Relaxed structures: SrFeO3

In SrFeO3, one Fe atom in 7 was replaced by V, Ga or In. All runs used one cell of 35 atoms, in which the atoms and the lattice relaxed.

SrFeO3 (started in Pm-3m), spin-polarized, relaxed in HSEsol:
{"group": "R-3m", "cell": {"a": 5.368, "c": 6.576}, "sites": [["Fe", "3b", 0, 0, 0.5], ["O", "9e", 0, 0.5, 0], ["Sr", "3a", 0, 0, 0]]}

V substituting for Fe in SrFeO3 (Pm-3m), 1 in 7, spin-polarized, relaxed in r2SCAN:
{"group": "R-3", "cell": {"a": 14.356, "c": 6.644}, "sites": [["Fe", "18f", 0.0482, 0.239, 0.6654], ["O", "9d", 0, 0.5, 0.5], ["O", "18f", 0.0237, 0.1165, 0.8371], ["O", "18f", 0.0246, 0.6192, 0.8333], ["O", "18f", 0.0705, 0.8569, 0.5], ["Sr", "3b", 0, 0, 0.5], ["Sr", "18f", 0.0479, 0.2392, 0.1676], ["V", "3a", 0, 0, 0]]}

V substituting for Fe in SrFeO3 (Pm-3m), 1 in 7, spin-polarized, relaxed in PBEsol:
{"group": "R-3", "cell": {"a": 14.181, "c": 6.564}, "sites": [["Fe", "18f", 0.0482, 0.2391, 0.6651], ["O", "9d", 0, 0.5, 0.5], ["O", "18f", 0.0236, 0.6182, 0.8311], ["O", "18f", 0.0241, 0.1179, 0.8353], ["O", "18f", 0.0699, 0.8564, 0.4991], ["Sr", "3b", 0, 0, 0.5], ["Sr", "18f", 0.048, 0.2397, 0.1677], ["V", "3a", 0, 0, 0]]}

V substituting for Fe in SrFeO3 (Pm-3m), 1 in 7, spin-polarized, relaxed in HSE06:
{"group": "R-3", "cell": {"a": 14.385, "c": 6.653}, "sites": [["Fe", "18f", 0.0479, 0.2382, 0.6658], ["O", "9d", 0, 0.5, 0.5], ["O", "18f", 0.0231, 0.115, 0.8389], ["O", "18f", 0.0262, 0.6207, 0.8379], ["O", "18f", 0.0717, 0.8578, 0.5014], ["Sr", "3b", 0, 0, 0.5], ["Sr", "18f", 0.0477, 0.2385, 0.1667], ["V", "3a", 0, 0, 0]]}

V substituting for Fe in SrFeO3 (Pm-3m), 1 in 7, spin-polarized, relaxed in HSEsol:
{"group": "R-3", "cell": {"a": 14.242, "c": 6.589}, "sites": [["Fe", "18f", 0.0479, 0.2383, 0.6656], ["O", "9d", 0, 0.5, 0.5], ["O", "18f", 0.0231, 0.1153, 0.8384], ["O", "18f", 0.0263, 0.6208, 0.8384], ["O", "18f", 0.0718, 0.8579, 0.5018], ["Sr", "3b", 0, 0, 0.5], ["Sr", "18f", 0.0477, 0.2387, 0.1665], ["V", "3a", 0, 0, 0]]}

Ga substituting for Fe in SrFeO3 (Pm-3m), 1 in 7, spin-polarized, relaxed in r2SCAN:
{"group": "R-3", "cell": {"a": 14.331, "c": 6.634}, "sites": [["Fe", "18f", 0.0476, 0.2377, 0.6672], ["Ga", "3a", 0, 0, 0], ["O", "9d", 0, 0.5, 0.5], ["O", "18f", 0.0207, 0.6172, 0.8274], ["O", "18f", 0.0245, 0.1223, 0.8284], ["O", "18f", 0.0704, 0.8552, 0.4968], ["Sr", "3b", 0, 0, 0.5], ["Sr", "18f", 0.0476, 0.2382, 0.1668]]}

Ga substituting for Fe in SrFeO3 (Pm-3m), 1 in 7, spin-polarized, relaxed in PBEsol:
{"group": "R-3", "cell": {"a": 14.187, "c": 6.568}, "sites": [["Fe", "18f", 0.0478, 0.2386, 0.6657], ["Ga", "3a", 0, 0, 0], ["O", "9d", 0, 0.5, 0.5], ["O", "18f", 0.0222, 0.6187, 0.8309], ["O", "18f", 0.0239, 0.1226, 0.8281], ["O", "18f", 0.0724, 0.8569, 0.4994], ["Sr", "3b", 0, 0, 0.5], ["Sr", "18f", 0.0475, 0.2378, 0.1667]]}

Ga substituting for Fe in SrFeO3 (Pm-3m), 1 in 7, spin-polarized, relaxed in HSE06:
{"group": "R-3", "cell": {"a": 14.355, "c": 6.649}, "sites": [["Fe", "18f", 0.0477, 0.2376, 0.6691], ["Ga", "3a", 0, 0, 0], ["O", "9d", 0, 0.5, 0.5], ["O", "18f", 0.019, 0.6152, 0.8219], ["O", "18f", 0.0263, 0.1232, 0.8283], ["O", "18f", 0.0673, 0.8529, 0.4919], ["Sr", "3b", 0, 0, 0.5], ["Sr", "18f", 0.0477, 0.2381, 0.1671]]}

Ga substituting for Fe in SrFeO3 (Pm-3m), 1 in 7, spin-polarized, relaxed in HSEsol:
{"group": "R-3", "cell": {"a": 14.208, "c": 6.58}, "sites": [["Fe", "18f", 0.0477, 0.2377, 0.6687], ["Ga", "3a", 0, 0, 0], ["O", "9d", 0, 0.5, 0.5], ["O", "18f", 0.0193, 0.6155, 0.8228], ["O", "18f", 0.0261, 0.1232, 0.8283], ["O", "18f", 0.0675, 0.8531, 0.4928], ["Sr", "3b", 0, 0, 0.5], ["Sr", "18f", 0.0477, 0.2382, 0.1672]]}

In substituting for Fe in SrFeO3 (Pm-3m), 1 in 7, spin-polarized, relaxed in r2SCAN:
{"group": "R-3", "cell": {"a": 14.478, "c": 6.706}, "sites": [["Fe", "18f", 0.0495, 0.2403, 0.6624], ["In", "3a", 0, 0, 0], ["O", "9d", 0, 0.5, 0.5], ["O", "18f", 0.0197, 0.6172, 0.8277], ["O", "18f", 0.0243, 0.1274, 0.819], ["O", "18f", 0.0712, 0.8541, 0.4976], ["Sr", "3b", 0, 0, 0.5], ["Sr", "18f", 0.048, 0.2407, 0.168]]}

In substituting for Fe in SrFeO3 (Pm-3m), 1 in 7, spin-polarized, relaxed in PBEsol:
{"group": "R-3", "cell": {"a": 14.334, "c": 6.638}, "sites": [["Fe", "18f", 0.0494, 0.2414, 0.6615], ["In", "3a", 0, 0, 0], ["O", "9d", 0, 0.5, 0.5], ["O", "18f", 0.0216, 0.6196, 0.8322], ["O", "18f", 0.0237, 0.1277, 0.8186], ["O", "18f", 0.0741, 0.8562, 0.4996], ["Sr", "3b", 0, 0, 0.5], ["Sr", "18f", 0.0479, 0.2401, 0.1684]]}

In substituting for Fe in SrFeO3 (Pm-3m), 1 in 7, spin-polarized, relaxed in HSE06:
{"group": "R-3", "cell": {"a": 14.502, "c": 6.719}, "sites": [["Fe", "18f", 0.049, 0.2399, 0.6653], ["In", "3a", 0, 0, 0], ["O", "9d", 0, 0.5, 0.5], ["O", "18f", 0.019, 0.6155, 0.8213], ["O", "18f", 0.0277, 0.1284, 0.8186], ["O", "18f", 0.0673, 0.8509, 0.4919], ["Sr", "3b", 0, 0, 0.5], ["Sr", "18f", 0.0481, 0.2408, 0.1689]]}

In substituting for Fe in SrFeO3 (Pm-3m), 1 in 7, spin-polarized, relaxed in HSEsol:
{"group": "R-3", "cell": {"a": 14.352, "c": 6.648}, "sites": [["Fe", "18f", 0.0491, 0.2401, 0.6645], ["In", "3a", 0, 0, 0], ["O", "9d", 0, 0.5, 0.5], ["O", "18f", 0.0193, 0.6159, 0.8227], ["O", "18f", 0.0272, 0.1283, 0.8184], ["O", "18f", 0.0678, 0.8512, 0.4929], ["Sr", "3b", 0, 0, 0.5], ["Sr", "18f", 0.048, 0.2406, 0.1688]]}
